Relaxed structures: GeSi3

Hydrostatic pressure was applied to GeSi3. The atoms and the lattice relaxed at each pressure.

GeSi3 (Pmm2), at 1 GPa, relaxed in PBEsol (GPAW):
{"group": "Pmm2", "cell": {"a": 3.877, "b": 11.63, "c": 5.466}, "sites": [["Ge", "1a", 0, 0, 0.7543], ["Ge", "2g", 0, 0.1712, 0.4975], ["Si", "1b", 0, 0.5, 0.4992], ["Si", "1c", 0.5, 0, 0.008], ["Si", "1d", 0.5, 0.5, 0.2527], ["Si", "2g", 0, 0.3379, 0.7535], ["Si", "2h", 0.5, 0.169, 0.2429], ["Si", "2h", 0.5, 0.3358, 0.9989]]}

GeSi3 (Pmm2), at 2 GPa, relaxed in PBEsol (GPAW):
{"group": "Pmm2", "cell": {"a": 3.863, "b": 11.589, "c": 5.447}, "sites": [["Ge", "1a", 0, 0, 0.7543], ["Ge", "2g", 0, 0.1712, 0.4976], ["Si", "1b", 0, 0.5, 0.4991], ["Si", "1c", 0.5, 0, 0.008], ["Si", "1d", 0.5, 0.5, 0.2527], ["Si", "2g", 0, 0.3379, 0.7536], ["Si", "2h", 0.5, 0.169, 0.2429], ["Si", "2h", 0.5, 0.3358, 0.9989]]}

GeSi3 (Pmm2), at 3 GPa, relaxed in PBEsol (GPAW):
{"group": "Pmm2", "cell": {"a": 3.85, "b": 11.55, "c": 5.428}, "sites": [["Ge", "1a", 0, 0, 0.7542], ["Ge", "2g", 0, 0.1712, 0.4976], ["Si", "1b", 0, 0.5, 0.4991], ["Si", "1c", 0.5, 0, 0.008], ["Si", "1d", 0.5, 0.5, 0.2527], ["Si", "2g", 0, 0.3379, 0.7536], ["Si", "2h", 0.5, 0.169, 0.2429], ["Si", "2h", 0.5, 0.3358, 0.9989]]}

GeSi3 (Pmm2), at 4 GPa, relaxed in PBEsol (GPAW):
{"group": "Pmm2", "cell": {"a": 3.838, "b": 11.513, "c": 5.41}, "sites": [["Ge", "1a", 0, 0, 0.7542], ["Ge", "2g", 0, 0.1712, 0.4976], ["Si", "1b", 0, 0.5, 0.499], ["Si", "1c", 0.5, 0, 0.008], ["Si", "1d", 0.5, 0.5, 0.2527], ["Si", "2g", 0, 0.3379, 0.7537], ["Si", "2h", 0.5, 0.169, 0.2429], ["Si", "2h", 0.5, 0.3358, 0.9989]]}

GeSi3 (Pmm2), at 4 GPa, relaxed in r2SCAN (VASP):
{"group": "Pmm2", "cell": {"a": 3.838, "b": 11.511, "c": 5.415}, "sites": [["Ge", "1a", 0, 0, 0.7543], ["Ge", "2g", 0, 0.1711, 0.4975], ["Si", "1b", 0, 0.5, 0.4993], ["Si", "1c", 0.5, 0, 0.0078], ["Si", "1d", 0.5, 0.5, 0.2526], ["Si", "2g", 0, 0.3376, 0.7534], ["Si", "2h", 0.5, 0.1688, 0.2431], ["Si", "2h", 0.5, 0.3356, 0.9989]]}
